Relaxed structures: La2YO3

Biaxial strain was applied to La2YO3 in the (0001) plane. Positive strain is tensile. Indices refer to the conventional cell of the ordered crystal (P-3m1). The atoms and the rest of the lattice relaxed, so that the only stress is the imposed one.

La2YO3 (P-3m1), relaxed in LDA (VASP):
{"group": "P-3m1", "cell": {"a": 3.46, "c": 8.73}, "sites": [["La", "2d", "1/3", "2/3", 0.3293], ["O", "1b", 0, 0, 0.5], ["O", "2d", "1/3", "2/3", 0.8634], ["Y", "1a", 0, 0, 0]]}

La2YO3 (P-3m1), relaxed in GAM (VASP):
{"group": "P-3m1", "cell": {"a": 3.577, "c": 9.059}, "sites": [["La", "2d", "1/3", "2/3", 0.3314], ["O", "1b", 0, 0, 0.5], ["O", "2d", "1/3", "2/3", 0.8707], ["Y", "1a", 0, 0, 0]]}

La2YO3 (P-3m1), relaxed in rSCAN (VASP):
{"group": "P-3m1", "cell": {"a": 3.511, "c": 8.929}, "sites": [["La", "2d", "1/3", "2/3", 0.3304], ["O", "1b", 0, 0, 0.5], ["O", "2d", "1/3", "2/3", 0.8681], ["Y", "1a", 0, 0, 0]]}

La2YO3 (P-3m1), relaxed in HSE06 (our DFT code):
{"group": "P-3m1", "cell": {"a": 3.5, "c": 8.931}, "sites": [["La", "2d", "1/3", "2/3", 0.33], ["O", "1b", 0, 0, 0.5], ["O", "2d", "1/3", "2/3", 0.8689], ["Y", "1a", 0, 0, 0]]}

La2YO3 (P-3m1), -2.4% biaxial strain in the (0001) plane, relaxed in r2SCAN (our DFT code):
{"group": "P-3m1", "cell": {"a": 3.43, "c": 9.22}, "sites": [["La", "2d", "1/3", "2/3", 0.328], ["O", "1b", 0, 0, 0.5], ["O", "2d", "1/3", "2/3", 0.8696], ["Y", "1a", 0, 0, 0]]}

La2YO3 (P-3m1), -2.4% biaxial strain in the (0001) plane, relaxed in PBEsol (our DFT code):
{"group": "P-3m1", "cell": {"a": 3.404, "c": 9.047}, "sites": [["La", "2d", "1/3", "2/3", 0.3283], ["O", "1b", 0, 0, 0.5], ["O", "2d", "1/3", "2/3", 0.8651], ["Y", "1a", 0, 0, 0]]}

La2YO3 (P-3m1), -2.4% biaxial strain in the (0001) plane, relaxed in LDA (VASP):
{"group": "P-3m1", "cell": {"a": 3.377, "c": 8.979}, "sites": [["La", "2d", "1/3", "2/3", 0.3277], ["O", "1b", 0, 0, 0.5], ["O", "2d", "1/3", "2/3", 0.8644], ["Y", "1a", 0, 0, 0]]}

La2YO3 (P-3m1), -2.4% biaxial strain in the (0001) plane, relaxed in GAM (VASP):
{"group": "P-3m1", "cell": {"a": 3.492, "c": 9.28}, "sites": [["La", "2d", "1/3", "2/3", 0.33], ["O", "1b", 0, 0, 0.5], ["O", "2d", "1/3", "2/3", 0.8714], ["Y", "1a", 0, 0, 0]]}

La2YO3 (P-3m1), -2.4% biaxial strain in the (0001) plane, relaxed in rSCAN (VASP):
{"group": "P-3m1", "cell": {"a": 3.426, "c": 9.193}, "sites": [["La", "2d", "1/3", "2/3", 0.3281], ["O", "1b", 0, 0, 0.5], ["O", "2d", "1/3", "2/3", 0.8693], ["Y", "1a", 0, 0, 0]]}

La2YO3 (P-3m1), -2.4% biaxial strain in the (0001) plane, relaxed in HSE06 (our DFT code):
{"group": "P-3m1", "cell": {"a": 3.415, "c": 9.191}, "sites": [["La", "2d", "1/3", "2/3", 0.3284], ["O", "1b", 0, 0, 0.5], ["O", "2d", "1/3", "2/3", 0.8696], ["Y", "1a", 0, 0, 0]]}

La2YO3 (P-3m1), -1.2% biaxial strain in the (0001) plane, relaxed in r2SCAN (our DFT code):
{"group": "P-3m1", "cell": {"a": 3.472, "c": 9.096}, "sites": [["La", "2d", "1/3", "2/3", 0.3289], ["O", "1b", 0, 0, 0.5], ["O", "2d", "1/3", "2/3", 0.8693], ["Y", "1a", 0, 0, 0]]}

La2YO3 (P-3m1), -1.2% biaxial strain in the (0001) plane, relaxed in PBEsol (our DFT code):
{"group": "P-3m1", "cell": {"a": 3.446, "c": 8.921}, "sites": [["La", "2d", "1/3", "2/3", 0.329], ["O", "1b", 0, 0, 0.5], ["O", "2d", "1/3", "2/3", 0.8646], ["Y", "1a", 0, 0, 0]]}

La2YO3 (P-3m1), -1.2% biaxial strain in the (0001) plane, relaxed in LDA (VASP):
{"group": "P-3m1", "cell": {"a": 3.419, "c": 8.853}, "sites": [["La", "2d", "1/3", "2/3", 0.3285], ["O", "1b", 0, 0, 0.5], ["O", "2d", "1/3", "2/3", 0.8639], ["Y", "1a", 0, 0, 0]]}

La2YO3 (P-3m1), -1.2% biaxial strain in the (0001) plane, relaxed in GAM (VASP):
{"group": "P-3m1", "cell": {"a": 3.535, "c": 9.168}, "sites": [["La", "2d", "1/3", "2/3", 0.3308], ["O", "1b", 0, 0, 0.5], ["O", "2d", "1/3", "2/3", 0.871], ["Y", "1a", 0, 0, 0]]}

La2YO3 (P-3m1), -1.2% biaxial strain in the (0001) plane, relaxed in rSCAN (VASP):
{"group": "P-3m1", "cell": {"a": 3.469, "c": 9.068}, "sites": [["La", "2d", "1/3", "2/3", 0.3291], ["O", "1b", 0, 0, 0.5], ["O", "2d", "1/3", "2/3", 0.8689], ["Y", "1a", 0, 0, 0]]}

La2YO3 (P-3m1), -1.2% biaxial strain in the (0001) plane, relaxed in HSE06 (our DFT code):
{"group": "P-3m1", "cell": {"a": 3.457, "c": 9.069}, "sites": [["La", "2d", "1/3", "2/3", 0.3291], ["O", "1b", 0, 0, 0.5], ["O", "2d", "1/3", "2/3", 0.8693], ["Y", "1a", 0, 0, 0]]}

La2YO3 (P-3m1), +1.2% biaxial strain in the (0001) plane, relaxed in r2SCAN (our DFT code):
{"group": "P-3m1", "cell": {"a": 3.556, "c": 8.833}, "sites": [["La", "2d", "1/3", "2/3", 0.3311], ["O", "1b", 0, 0, 0.5], ["O", "2d", "1/3", "2/3", 0.868], ["Y", "1a", 0, 0, 0]]}

La2YO3 (P-3m1), +1.2% biaxial strain in the (0001) plane, relaxed in PBEsol (our DFT code):
{"group": "P-3m1", "cell": {"a": 3.53, "c": 8.687}, "sites": [["La", "2d", "1/3", "2/3", 0.3306], ["O", "1b", 0, 0, 0.5], ["O", "2d", "1/3", "2/3", 0.8637], ["Y", "1a", 0, 0, 0]]}

La2YO3 (P-3m1), +1.2% biaxial strain in the (0001) plane, relaxed in LDA (VASP):
{"group": "P-3m1", "cell": {"a": 3.502, "c": 8.616}, "sites": [["La", "2d", "1/3", "2/3", 0.3299], ["O", "1b", 0, 0, 0.5], ["O", "2d", "1/3", "2/3", 0.863], ["Y", "1a", 0, 0, 0]]}

La2YO3 (P-3m1), +1.2% biaxial strain in the (0001) plane, relaxed in GAM (VASP):
{"group": "P-3m1", "cell": {"a": 3.62, "c": 8.958}, "sites": [["La", "2d", "1/3", "2/3", 0.3318], ["O", "1b", 0, 0, 0.5], ["O", "2d", "1/3", "2/3", 0.8706], ["Y", "1a", 0, 0, 0]]}

La2YO3 (P-3m1), +1.2% biaxial strain in the (0001) plane, relaxed in rSCAN (VASP):
{"group": "P-3m1", "cell": {"a": 3.553, "c": 8.806}, "sites": [["La", "2d", "1/3", "2/3", 0.3315], ["O", "1b", 0, 0, 0.5], ["O", "2d", "1/3", "2/3", 0.8676], ["Y", "1a", 0, 0, 0]]}

La2YO3 (P-3m1), +1.2% biaxial strain in the (0001) plane, relaxed in HSE06 (our DFT code):
{"group": "P-3m1", "cell": {"a": 3.541, "c": 8.804}, "sites": [["La", "2d", "1/3", "2/3", 0.3311], ["O", "1b", 0, 0, 0.5], ["O", "2d", "1/3", "2/3", 0.8685], ["Y", "1a", 0, 0, 0]]}

La2YO3 (P-3m1), +2.4% biaxial strain in the (0001) plane, relaxed in r2SCAN (our DFT code):
{"group": "P-3m1", "cell": {"a": 3.599, "c": 8.724}, "sites": [["La", "2d", "1/3", "2/3", 0.3318], ["O", "1b", 0, 0, 0.5], ["O", "2d", "1/3", "2/3", 0.8678], ["Y", "1a", 0, 0, 0]]}

La2YO3 (P-3m1), +2.4% biaxial strain in the (0001) plane, relaxed in PBEsol (our DFT code):
{"group": "P-3m1", "cell": {"a": 3.572, "c": 8.583}, "sites": [["La", "2d", "1/3", "2/3", 0.331], ["O", "1b", 0, 0, 0.5], ["O", "2d", "1/3", "2/3", 0.8634], ["Y", "1a", 0, 0, 0]]}

La2YO3 (P-3m1), +2.4% biaxial strain in the (0001) plane, relaxed in LDA (VASP):
{"group": "P-3m1", "cell": {"a": 3.543, "c": 8.508}, "sites": [["La", "2d", "1/3", "2/3", 0.3304], ["O", "1b", 0, 0, 0.5], ["O", "2d", "1/3", "2/3", 0.8627], ["Y", "1a", 0, 0, 0]]}

La2YO3 (P-3m1), +2.4% biaxial strain in the (0001) plane, relaxed in GAM (VASP):
{"group": "P-3m1", "cell": {"a": 3.663, "c": 8.865}, "sites": [["La", "2d", "1/3", "2/3", 0.3322], ["O", "1b", 0, 0, 0.5], ["O", "2d", "1/3", "2/3", 0.8705], ["Y", "1a", 0, 0, 0]]}

La2YO3 (P-3m1), +2.4% biaxial strain in the (0001) plane, relaxed in rSCAN (VASP):
{"group": "P-3m1", "cell": {"a": 3.595, "c": 8.699}, "sites": [["La", "2d", "1/3", "2/3", 0.3322], ["O", "1b", 0, 0, 0.5], ["O", "2d", "1/3", "2/3", 0.8674], ["Y", "1a", 0, 0, 0]]}

La2YO3 (P-3m1), +2.4% biaxial strain in the (0001) plane, relaxed in HSE06 (our DFT code):
{"group": "P-3m1", "cell": {"a": 3.583, "c": 8.693}, "sites": [["La", "2d", "1/3", "2/3", 0.3322], ["O", "1b", 0, 0, 0.5], ["O", "2d", "1/3", "2/3", 0.8682], ["Y", "1a", 0, 0, 0]]}

La2YO3 (P-3m1), +2.4% biaxial strain in the (0001) plane, other dimensions held, relaxed in r2SCAN (our DFT code):
{"group": "P-3m1", "cell": {"a": 3.599, "c": 8.959}, "sites": [["La", "2d", "1/3", "2/3", 0.3321], ["O", "1b", 0, 0, 0.5], ["O", "2d", "1/3", "2/3", 0.8696], ["Y", "1a", 0, 0, 0]]}

La2YO3 (P-3m1), +2.4% biaxial strain in the (0001) plane, other dimensions held, relaxed in PBEsol (our DFT code):
{"group": "P-3m1", "cell": {"a": 3.572, "c": 8.8}, "sites": [["La", "2d", "1/3", "2/3", 0.3313], ["O", "1b", 0, 0, 0.5], ["O", "2d", "1/3", "2/3", 0.8648], ["Y", "1a", 0, 0, 0]]}

La2YO3 (P-3m1), +2.4% biaxial strain in the (0001) plane, other dimensions held, relaxed in LDA (VASP):
{"group": "P-3m1", "cell": {"a": 3.543, "c": 8.73}, "sites": [["La", "2d", "1/3", "2/3", 0.3306], ["O", "1b", 0, 0, 0.5], ["O", "2d", "1/3", "2/3", 0.864], ["Y", "1a", 0, 0, 0]]}

La2YO3 (P-3m1), +2.4% biaxial strain in the (0001) plane, other dimensions held, relaxed in GAM (VASP):
{"group": "P-3m1", "cell": {"a": 3.663, "c": 9.059}, "sites": [["La", "2d", "1/3", "2/3", 0.3327], ["O", "1b", 0, 0, 0.5], ["O", "2d", "1/3", "2/3", 0.8721], ["Y", "1a", 0, 0, 0]]}

La2YO3 (P-3m1), +2.4% biaxial strain in the (0001) plane, other dimensions held, relaxed in rSCAN (VASP):
{"group": "P-3m1", "cell": {"a": 3.595, "c": 8.93}, "sites": [["La", "2d", "1/3", "2/3", 0.3325], ["O", "1b", 0, 0, 0.5], ["O", "2d", "1/3", "2/3", 0.8691], ["Y", "1a", 0, 0, 0]]}

La2YO3 (P-3m1), +2.4% biaxial strain in the (0001) plane, other dimensions held, relaxed in HSE06 (our DFT code):
{"group": "P-3m1", "cell": {"a": 3.583, "c": 8.933}, "sites": [["La", "2d", "1/3", "2/3", 0.3321], ["O", "1b", 0, 0, 0.5], ["O", "2d", "1/3", "2/3", 0.8702], ["Y", "1a", 0, 0, 0]]}
